Relaxed structures: Cu2Sb

In Cu2Sb, one Cu atom in 16 (12-fold site) was replaced by Mg or Fe. All runs used one cell of 24 atoms, in which the atoms and the lattice relaxed.

Mg substituting for Cu (12-fold site) in Cu2Sb (P4/nmm), 1 in 16, relaxed in PBEsol (VASP):
{"group": "I-4m2", "cell": {"a": 7.933, "c": 12.319}, "sites": [["Cu", "2b", 0, 0, 0.5], ["Cu", "4f", 0, 0.5, 0.0013], ["Cu", "8g", 0.2481, 0.2481, 0], ["Cu", "8i", 0, 0.2514, 0.6294], ["Cu", "8i", 0, 0.2571, 0.1371], ["Mg", "2a", 0, 0, 0], ["Sb", "8i", 0, 0.2472, 0.3505], ["Sb", "8i", 0, 0.2568, 0.8429]]}

Fe substituting for Cu (12-fold site) in Cu2Sb (P4/nmm), 1 in 16, spin-polarized, relaxed in PBEsol (VASP):
{"group": "I-4m2", "cell": {"a": 7.914, "c": 12.074}, "sites": [["Cu", "2b", 0, 0, 0.5], ["Cu", "4f", 0, 0.5, 0.5043], ["Cu", "8g", 0.2472, 0.2472, 0.5], ["Cu", "8i", 0, 0.2475, 0.6355], ["Cu", "8i", 0, 0.2548, 0.1293], ["Fe", "2a", 0, 0, 0], ["Sb", "8i", 0, 0.241, 0.8523], ["Sb", "8i", 0, 0.2495, 0.3471]]}
